Crystal record: SrMnSn2 (I4/mmm)

The starting structure is that of SrMnBi2 (I4/mmm), with Bi replaced by Sn.

How was it computed?
Structure relaxed by PBE in the program VASP. Relaxed separately: the machine-learned potential MACE-MPA-0 and r2SCAN (VASP).

Computing times, on virtual CPUs of a shared server
Method | k-points | One run
PBE (VASP) | 8×8×8 | 2.8 min on 12 CPUs
r2SCAN (VASP) | 8×8×8 | 5.2 min on 16 CPUs
MACE-MPA-0 | n/a | under 1 s on 1 CPU
One run is the wall time to compute the 8-atom cell from scratch, at fixed geometry with those k-points, plus any analysis of its bands, orbitals and charges, which differs between methods.

The density of states is a broadened average over interpolated bands, and can be 20% or more from the value at the Fermi level itself. The formation energy's elemental references include antiferromagnetic fcc Mn. Bulk SrMnSn2 was computed with parallel spins. At its relaxed geometry under PBE, the lower of two antiparallel starts ends about 100 meV per magnetic atom lower, so the moment, gap and stability given are not the ground state's.

Where are the atoms?
The crystal is tetragonal, I4/mmm (No. 139), with a = 4.454 Å, c = 22.950 Å. Its sites are Mn 4d (0, 1/2, 1/4); Sr 4e (0, 0, 0.1231); Sn 4c (0, 1/2, 0), 4e (0, 0, 0.3158).

What does the calculation predict?
Property | Method and value
Formation energy (eV/atom) | PBE gives −0.182, MACE-MPA-0 gives −0.187, r2SCAN gives −0.338
Spin moment per atom (μB) | PBE gives 0.83, r2SCAN gives 0.99
Volume per atom (Å³) | PBE gives 28.46, MACE-MPA-0 gives 28.62, r2SCAN gives 29.03
Bulk modulus (GPa) | MACE-MPA-0 gives 34
Density of states at E_F (states/eV per atom) | PBE gives 0.82, r2SCAN gives 0.50

It has no band gap in PBE, and the states at the Fermi level are mainly Mn d and Sn p.

What is known of its stability?
At 0 K, MACE-MPA-0 finds a vibration that is very soft or unstable.